Relaxed structures: GeSn2N4

Hydrostatic pressure was applied to GeSn2N4. The atoms and the lattice relaxed at each pressure.

GeSn2N4 (Pm), at 2 GPa, relaxed in PBEsol:
{"group": "Pm", "cell": {"a": 8.384, "b": 3.29, "c": 8.399, "beta": 118.57}, "sites": [["Ge", "1a", 0.7576, 0, 0.1525], ["Ge", "1a", 0.8368, 0, 0.5664], ["N", "1a", 0.0079, 0, 0.2836], ["N", "1a", 0.2511, 0, 0.9951], ["N", "1a", 0.6795, 0, 0.3235], ["N", "1a", 0.7136, 0, 0.6977], ["N", "1b", 0.336, 0.5, 0.6826], ["N", "1b", 0.3744, 0.5, 0.3806], ["N", "1b", 0.6841, 0.5, 0.0229], ["N", "1b", 0.9712, 0.5, 0.6178], ["Sn", "1a", 0.4166, 0, 0.2673], ["Sn", "1b", 0.1437, 0.5, 0.4188], ["Sn", "1b", 0.2281, 0.5, 0.8491], ["Sn", "1b", 0.5996, 0.5, 0.7421]]}

GeSn2N4 (Pm), at 4 GPa, relaxed in PBEsol:
{"group": "Pm", "cell": {"a": 8.302, "b": 3.275, "c": 8.345, "beta": 118.38}, "sites": [["Ge", "1a", 0.7576, 0, 0.149], ["Ge", "1a", 0.8371, 0, 0.5633], ["N", "1a", 0.0097, 0, 0.28], ["N", "1a", 0.2424, 0, 0.9969], ["N", "1a", 0.6784, 0, 0.3207], ["N", "1a", 0.7202, 0, 0.7014], ["N", "1b", 0.3366, 0.5, 0.6855], ["N", "1b", 0.3786, 0.5, 0.388], ["N", "1b", 0.6829, 0.5, 0.0203], ["N", "1b", 0.9729, 0.5, 0.6135], ["Sn", "1a", 0.415, 0, 0.2687], ["Sn", "1b", 0.1414, 0.5, 0.422], ["Sn", "1b", 0.2275, 0.5, 0.852], ["Sn", "1b", 0.5996, 0.5, 0.7388]]}

GeSn2N4 (Pm), at 6 GPa, relaxed in PBEsol:
{"group": "Pm", "cell": {"a": 8.234, "b": 3.261, "c": 8.307, "beta": 118.32}, "sites": [["Ge", "1a", 0.7574, 0, 0.1469], ["Ge", "1a", 0.8372, 0, 0.5614], ["N", "1a", 0.0111, 0, 0.2774], ["N", "1a", 0.236, 0, 0.9975], ["N", "1a", 0.6774, 0, 0.3188], ["N", "1a", 0.7257, 0, 0.705], ["N", "1b", 0.3372, 0.5, 0.6872], ["N", "1b", 0.3817, 0.5, 0.3926], ["N", "1b", 0.6815, 0.5, 0.0188], ["N", "1b", 0.9739, 0.5, 0.6108], ["Sn", "1a", 0.4132, 0, 0.2689], ["Sn", "1b", 0.14, 0.5, 0.4238], ["Sn", "1b", 0.2274, 0.5, 0.8538], ["Sn", "1b", 0.6002, 0.5, 0.7372]]}
